Relaxed structures: NaScAl4

In NaScAl4, every Sc atom was replaced by Zr, Lu or Hf. Each began in the structure of NaScAl4, and the atoms and the lattice relaxed within its symmetry.

NaLuAl4 (Pm), held on the lattice of NaScAl4, relaxed in PBEsol (VASP):
{"group": "Pm", "cell": {"a": 4.935, "b": 3.125, "c": 7.791, "beta": 107.43}, "sites": [["Al", "1a", 0.3748, 0, 0.3571], ["Al", "1a", 0.7332, 0, 0.9568], ["Al", "1b", 0.2473, 0.5, 0.0426], ["Al", "1b", 0.6412, 0.5, 0.6498], ["Lu", "1b", 0.8516, 0.5, 0.3016], ["Na", "1a", 0.152, 0, 0.6922]]}
